Relaxed structures: PdTe

Films of PdTe with (11-20) faces were cut to different thicknesses. Each has the bulk's composition, and bare surfaces. The in-plane lattice was held at the bulk's, and all atoms relaxed.

PdTe (P63/mmc), relaxed in vdW-DF3-opt1 (Quantum ESPRESSO):
{"group": "P6_3/mmc", "cell": {"a": 4.172, "c": 5.67}, "sites": [["Pd", "2a", 0, 0, 0], ["Te", "2d", "1/3", "2/3", 0.75]]}

The (11-20) surface of PdTe (P63/mmc), 6.2 Å film, relaxed in r2SCAN (our DFT code):
12
Lattice="5.7343 0 0 0 7.2453 0 0 0 17.157" pbc="T T F"
Te 1.434 1.339 6.54
Te 4.301 5.906 6.54
Pd 0 3.623 6.783
Pd 2.867 3.623 6.783
Pd 0 0 8.579
Pd 2.867 0 8.579
Te 4.301 2.28 8.579
Te 1.434 4.966 8.579
Pd 0 3.623 10.374
Pd 2.867 3.623 10.374
Te 1.434 1.339 10.617
Te 4.301 5.906 10.617

The (11-20) surface of PdTe (P63/mmc), 6.2 Å film, relaxed in PBEsol (our DFT code):
12
Lattice="5.6119 0 0 0 7.2022 0 0 0 17.157" pbc="T T F"
Te 1.403 1.32 6.552
Te 4.209 5.883 6.552
Pd 0 3.601 6.774
Pd 2.806 3.601 6.774
Pd 0 0 8.579
Pd 2.806 0 8.579
Te 4.209 2.272 8.579
Te 1.403 4.931 8.579
Pd 0 3.601 10.383
Pd 2.806 3.601 10.383
Te 1.403 1.32 10.605
Te 4.209 5.883 10.605

The (11-20) surface of PdTe (P63/mmc), 6.2 Å film, relaxed in vdW-DF3-opt1 (Quantum ESPRESSO):
12
Lattice="5.6696 0 0 0 7.2264 0 0 0 17.157" pbc="T T F"
Te 1.417 1.322 6.536
Te 4.252 5.904 6.536
Pd 0 3.613 6.758
Pd 2.835 3.613 6.758
Pd 0 0 8.579
Pd 2.835 0 8.579
Te 4.252 2.284 8.579
Te 1.417 4.942 8.579
Pd 0 3.613 10.399
Pd 2.835 3.613 10.399
Te 1.417 1.322 10.621
Te 4.252 5.904 10.621

The (11-20) surface of PdTe (P63/mmc), 8.3 Å film, relaxed in r2SCAN (our DFT code):
16
Lattice="5.7343 0 0 0 7.2453 0 0 0 19.2356" pbc="T T F"
Te 1.434 1.403 6.468
Te 4.301 5.842 6.468
Pd 0 3.623 6.899
Pd 2.867 3.623 6.899
Pd 0 0 8.454
Pd 2.867 0 8.454
Te 4.301 2.336 8.744
Te 1.434 4.91 8.744
Te 1.434 1.287 10.491
Te 4.301 5.958 10.491
Pd 0 3.623 10.781
Pd 2.867 3.623 10.781
Pd 0 0 12.336
Pd 2.867 0 12.336
Te 4.301 2.22 12.768
Te 1.434 5.026 12.768

The (11-20) surface of PdTe (P63/mmc), 8.3 Å film, relaxed in PBEsol (our DFT code):
16
Lattice="5.6119 0 0 0 7.2022 0 0 0 19.2356" pbc="T T F"
Te 1.403 1.382 6.48
Te 4.209 5.82 6.48
Pd 0 3.601 6.898
Pd 2.806 3.601 6.898
Pd 0 0 8.446
Pd 2.806 0 8.446
Te 4.209 2.327 8.759
Te 1.403 4.875 8.759
Te 1.403 1.274 10.476
Te 4.209 5.929 10.476
Pd 0 3.601 10.79
Pd 2.806 3.601 10.79
Pd 0 0 12.337
Pd 2.806 0 12.337
Te 4.209 2.219 12.755
Te 1.403 4.983 12.755

The (11-20) surface of PdTe (P63/mmc), 8.3 Å film, relaxed in vdW-DF3-opt1 (Quantum ESPRESSO):
16
Lattice="5.6696 0 0 0 7.2264 0 0 0 19.2356" pbc="T T F"
Te 1.417 1.383 6.456
Te 4.252 5.843 6.456
Pd 0 3.613 6.874
Pd 2.835 3.613 6.874
Pd 0 0 8.442
Pd 2.835 0 8.442
Te 4.252 2.342 8.753
Te 1.417 4.884 8.753
Te 1.417 1.271 10.482
Te 4.252 5.955 10.482
Pd 0 3.613 10.794
Pd 2.835 3.613 10.794
Pd 0 0 12.362
Pd 2.835 0 12.362
Te 4.252 2.23 12.78
Te 1.417 4.996 12.78

The (11-20) surface of PdTe (P63/mmc), 10.4 Å film, relaxed in r2SCAN (our DFT code):
20
Lattice="5.7343 0 0 0 7.2453 0 0 0 21.3141" pbc="T T F"
Te 1.434 1.392 6.493
Te 4.301 5.854 6.493
Pd 0 3.623 6.788
Pd 2.867 3.623 6.788
Pd 0 0 8.493
Pd 2.867 0 8.493
Te 4.301 2.318 8.613
Te 1.434 4.927 8.613
Te 1.434 1.227 10.657
Pd 0 3.623 10.657
Pd 2.867 3.623 10.657
Te 4.301 6.018 10.657
Te 4.301 2.318 12.701
Te 1.434 4.927 12.701
Pd 0 0 12.821
Pd 2.867 0 12.821
Pd 0 3.623 14.526
Pd 2.867 3.623 14.526
Te 1.434 1.392 14.821
Te 4.301 5.854 14.821

The (11-20) surface of PdTe (P63/mmc), 10.4 Å film, relaxed in PBEsol (our DFT code):
20
Lattice="5.6119 0 0 0 7.2022 0 0 0 21.3141" pbc="T T F"
Te 1.403 1.365 6.528
Te 4.209 5.837 6.528
Pd 0 3.601 6.786
Pd 2.806 3.601 6.786
Pd 0 0 8.517
Pd 2.806 0 8.517
Te 4.209 2.314 8.63
Te 1.403 4.888 8.63
Te 1.403 1.213 10.657
Pd 0 3.601 10.657
Pd 2.806 3.601 10.657
Te 4.209 5.989 10.657
Te 4.209 2.314 12.684
Te 1.403 4.888 12.684
Pd 0 0 12.797
Pd 2.806 0 12.797
Pd 0 3.601 14.528
Pd 2.806 3.601 14.528
Te 1.403 1.365 14.786
Te 4.209 5.837 14.786

The (11-20) surface of PdTe (P63/mmc), 10.4 Å film, relaxed in vdW-DF3-opt1 (Quantum ESPRESSO):
20
Lattice="5.6696 0 0 0 7.2264 0 0 0 21.3141" pbc="T T F"
Te 1.417 1.368 6.501
Te 4.252 5.859 6.501
Pd 0 3.613 6.767
Pd 2.835 3.613 6.767
Pd 0 0 8.513
Pd 2.835 0 8.513
Te 4.252 2.325 8.624
Te 1.417 4.901 8.624
Te 1.417 1.214 10.657
Pd 0 3.613 10.657
Pd 2.835 3.613 10.657
Te 4.252 6.013 10.657
Te 4.252 2.325 12.69
Te 1.417 4.901 12.69
Pd 0 0 12.801
Pd 2.835 0 12.801
Pd 0 3.613 14.547
Pd 2.835 3.613 14.547
Te 1.417 1.368 14.813
Te 4.252 5.859 14.813

The (11-20) surface of PdTe (P63/mmc), 12.5 Å film, relaxed in r2SCAN (our DFT code):
24
Lattice="5.7343 0 0 0 7.2453 0 0 0 23.3926" pbc="T T F"
Te 1.434 1.393 6.475
Te 4.301 5.852 6.475
Pd 0 3.623 6.855
Pd 2.867 3.623 6.855
Pd 0 0 8.441
Pd 2.867 0 8.441
Te 4.301 2.33 8.69
Te 1.434 4.915 8.69
Te 1.434 1.216 10.565
Te 4.301 6.029 10.565
Pd 0 3.623 10.719
Pd 2.867 3.623 10.719
Pd 0 0 12.674
Pd 2.867 0 12.674
Te 4.301 2.407 12.827
Te 1.434 4.839 12.827
Te 1.434 1.292 14.702
Te 4.301 5.953 14.702
Pd 0 3.623 14.951
Pd 2.867 3.623 14.951
Pd 0 0 16.538
Pd 2.867 0 16.538
Te 4.301 2.229 16.918
Te 1.434 5.016 16.918

The (11-20) surface of PdTe (P63/mmc), 12.5 Å film, relaxed in PBEsol (our DFT code):
24
Lattice="5.6119 0 0 0 7.2022 0 0 0 23.3926" pbc="T T F"
Te 1.403 1.376 6.503
Te 4.209 5.827 6.503
Pd 0 3.601 6.874
Pd 2.806 3.601 6.874
Pd 0 0 8.444
Pd 2.806 0 8.444
Te 4.209 2.319 8.722
Te 1.403 4.883 8.722
Te 1.403 1.207 10.562
Te 4.209 5.995 10.562
Pd 0 3.601 10.746
Pd 2.806 3.601 10.746
Pd 0 0 12.647
Pd 2.806 0 12.647
Te 4.209 2.394 12.83
Te 1.403 4.808 12.83
Te 1.403 1.282 14.67
Te 4.209 5.92 14.67
Pd 0 3.601 14.949
Pd 2.806 3.601 14.949
Pd 0 0 16.519
Pd 2.806 0 16.519
Te 4.209 2.226 16.89
Te 1.403 4.977 16.89

The (11-20) surface of PdTe (P63/mmc), 12.5 Å film, relaxed in vdW-DF3-opt1 (Quantum ESPRESSO):
24
Lattice="5.6696 0 0 0 7.2264 0 0 0 23.3926" pbc="T T F"
Te 1.417 1.38 6.471
Te 4.252 5.847 6.471
Pd 0 3.613 6.858
Pd 2.835 3.613 6.858
Pd 0 0 8.426
Pd 2.835 0 8.426
Te 4.252 2.329 8.716
Te 1.417 4.898 8.716
Te 1.417 1.21 10.555
Te 4.252 6.016 10.555
Pd 0 3.613 10.75
Pd 2.835 3.613 10.75
Pd 0 0 12.643
Pd 2.835 0 12.643
Te 4.252 2.403 12.837
Te 1.417 4.823 12.837
Te 1.417 1.284 14.677
Te 4.252 5.942 14.677
Pd 0 3.613 14.967
Pd 2.835 3.613 14.967
Pd 0 0 16.534
Pd 2.835 0 16.534
Te 4.252 2.234 16.921
Te 1.417 4.993 16.921
